Relaxed structures: NbWS2Se2

In a sheet of NbWS2Se2, every Nb atom was replaced by V or Ta. Each began in the structure of NbWS2Se2, and the atoms and the in-plane lattice relaxed within its symmetry.

A sheet of VWS2Se2, held on the lattice of NbWS2Se2, relaxed in PBEsol (VASP):
6
Lattice="5.7209 0 0 0 3.297 0 0 0 16.2691" pbc="T T F"
Se 3.845 0 6.597
Se 0.923 1.649 6.599
V 0.02 0 8.24
W 2.846 1.649 8.245
S 0.915 1.649 9.647
S 3.846 0 9.683
